W3MoTe8 (Imm2)

This crystal was derived from W3MoS8 (Imm2; itself made from WS2 by substitution) by replacing S by Te.

Method
rev-vdW-DF2: plane-wave DFT (VASP), gave the structure

Computing times, on virtual CPUs of a shared server
Method | k-points | One run
rev-vdW-DF2 (VASP) | 6×6×6 | 4.7 min on 8 CPUs
SCAN (VASP) | 6×6×6 | 5.5 min on 16 CPUs
One run is the wall time to compute the 12-atom cell from scratch, at fixed geometry with those k-points, plus any analysis of its bands, orbitals and charges, which differs between methods.

Spin-orbit coupling is left out of the properties listed below, though the crystal holds Te and W.

Structure
The crystal is orthorhombic, Imm2 (No. 44), with a = 3.537 Å, b = 28.186 Å, c = 6.123 Å. Its sites are Te 4d (0, 0.0645, 0.334), 4d (0, 0.1853, 0.667), 4d (0, 0.3147, 0.667), 4d (0, 0.4354, 0.333); Mo 2a (0, 0, 0.667); W 4d (0, 1/4, 0.333), 2b (1/2, 0, 0.166).

Properties
Method | Band gap (eV) | Formation energy (eV/atom) | Volume per atom (Å³)
rev-vdW-DF2 | 0.77 | −0.104 | 25.43

In rev-vdW-DF2 the gap is indirect; the valence edge is mainly W d.